Relaxed structures: Nb5Ir4Rh

In Nb5Ir4Rh, one Rh atom in 4 was replaced by Pd or Pt. All runs used one cell of 40 atoms, in which the atoms and the lattice relaxed.

Nb5Ir4Rh (P4/mmm), relaxed in vdW-DF3-opt1 (Quantum ESPRESSO):
{"group": "P4/mmm", "cell": {"a": 2.849, "c": 19.276}, "sites": [["Ir", "2h", 0.5, 0.5, 0.1001], ["Ir", "2h", 0.5, 0.5, 0.3011], ["Nb", "1a", 0, 0, 0], ["Nb", "2g", 0, 0, 0.2005], ["Nb", "2g", 0, 0, 0.4005], ["Rh", "1d", 0.5, 0.5, 0.5]]}

Pd substituting for Rh in Nb5Ir4Rh (P4/mmm), 1 in 4, relaxed in r2SCAN (our DFT code):
{"group": "I4/mmm", "cell": {"a": 5.715, "c": 38.729}, "sites": [["Ir", "4e", 0, 0, 0.0999], ["Ir", "4e", 0, 0, 0.2002], ["Ir", "4e", 0, 0, 0.2998], ["Ir", "4e", 0, 0, 0.4005], ["Ir", "8g", 0, 0.5, 0.0998], ["Ir", "8g", 0, 0.5, 0.2001], ["Nb", "8f", 0.25, 0.25, 0.25], ["Nb", "16m", 0.2483, 0.2483, 0.0505], ["Nb", "16m", 0.2497, 0.2497, 0.35], ["Pd", "2b", 0, 0, 0.5], ["Rh", "2a", 0, 0, 0], ["Rh", "4c", 0, 0.5, 0]]}

Pd substituting for Rh in Nb5Ir4Rh (P4/mmm), 1 in 4, relaxed in PBEsol (our DFT code):
{"group": "I4/mmm", "cell": {"a": 5.674, "c": 38.589}, "sites": [["Ir", "4e", 0, 0, 0.0998], ["Ir", "4e", 0, 0, 0.2001], ["Ir", "4e", 0, 0, 0.2998], ["Ir", "4e", 0, 0, 0.4005], ["Ir", "8g", 0, 0.5, 0.0998], ["Ir", "8g", 0, 0.5, 0.2001], ["Nb", "8f", 0.25, 0.25, 0.25], ["Nb", "16m", 0.2484, 0.2484, 0.0503], ["Nb", "16m", 0.2498, 0.2498, 0.35], ["Pd", "2b", 0, 0, 0.5], ["Rh", "2a", 0, 0, 0], ["Rh", "4c", 0, 0.5, 0]]}

Pd substituting for Rh in Nb5Ir4Rh (P4/mmm), 1 in 4, relaxed in vdW-DF3-opt1 (Quantum ESPRESSO):
{"group": "I4/mmm", "cell": {"a": 5.693, "c": 38.681}, "sites": [["Ir", "4e", 0, 0, 0.0999], ["Ir", "4e", 0, 0, 0.2001], ["Ir", "4e", 0, 0, 0.2998], ["Ir", "4e", 0, 0, 0.4005], ["Ir", "8g", 0, 0.5, 0.0998], ["Ir", "8g", 0, 0.5, 0.2001], ["Nb", "8f", 0.25, 0.25, 0.25], ["Nb", "16m", 0.2484, 0.2484, 0.0503], ["Nb", "16m", 0.2498, 0.2498, 0.35], ["Pd", "2b", 0, 0, 0.5], ["Rh", "2a", 0, 0, 0], ["Rh", "4c", 0, 0.5, 0]]}

Pt substituting for Rh in Nb5Ir4Rh (P4/mmm), 1 in 4, relaxed in r2SCAN (our DFT code):
{"group": "I4/mmm", "cell": {"a": 5.714, "c": 38.755}, "sites": [["Ir", "4e", 0, 0, 0.1], ["Ir", "4e", 0, 0, 0.2002], ["Ir", "4e", 0, 0, 0.2998], ["Ir", "4e", 0, 0, 0.4002], ["Ir", "8g", 0, 0.5, 0.0999], ["Ir", "8g", 0, 0.5, 0.2002], ["Nb", "8f", 0.25, 0.25, 0.25], ["Nb", "16m", 0.2489, 0.2489, 0.0505], ["Nb", "16m", 0.2499, 0.2499, 0.3499], ["Pt", "2b", 0, 0, 0.5], ["Rh", "2a", 0, 0, 0], ["Rh", "4c", 0, 0.5, 0]]}

Pt substituting for Rh in Nb5Ir4Rh (P4/mmm), 1 in 4, relaxed in PBEsol (our DFT code):
{"group": "I4/mmm", "cell": {"a": 5.673, "c": 38.613}, "sites": [["Ir", "4e", 0, 0, 0.0999], ["Ir", "4e", 0, 0, 0.2001], ["Ir", "4e", 0, 0, 0.2999], ["Ir", "4e", 0, 0, 0.4002], ["Ir", "8g", 0, 0.5, 0.0998], ["Ir", "8g", 0, 0.5, 0.2001], ["Nb", "8f", 0.25, 0.25, 0.25], ["Nb", "16m", 0.249, 0.249, 0.0504], ["Nb", "16m", 0.2499, 0.2499, 0.35], ["Pt", "2b", 0, 0, 0.5], ["Rh", "2a", 0, 0, 0], ["Rh", "4c", 0, 0.5, 0]]}

Pt substituting for Rh in Nb5Ir4Rh (P4/mmm), 1 in 4, relaxed in vdW-DF3-opt1 (Quantum ESPRESSO):
{"group": "I4/mmm", "cell": {"a": 5.692, "c": 38.704}, "sites": [["Ir", "4e", 0, 0, 0.1], ["Ir", "4e", 0, 0, 0.2001], ["Ir", "4e", 0, 0, 0.2999], ["Ir", "4e", 0, 0, 0.4002], ["Ir", "8g", 0, 0.5, 0.0999], ["Ir", "8g", 0, 0.5, 0.2001], ["Nb", "8f", 0.25, 0.25, 0.25], ["Nb", "16m", 0.2489, 0.2489, 0.0504], ["Nb", "16m", 0.2499, 0.2499, 0.35], ["Pt", "2b", 0, 0, 0.5], ["Rh", "2a", 0, 0, 0], ["Rh", "4c", 0, 0.5, 0]]}
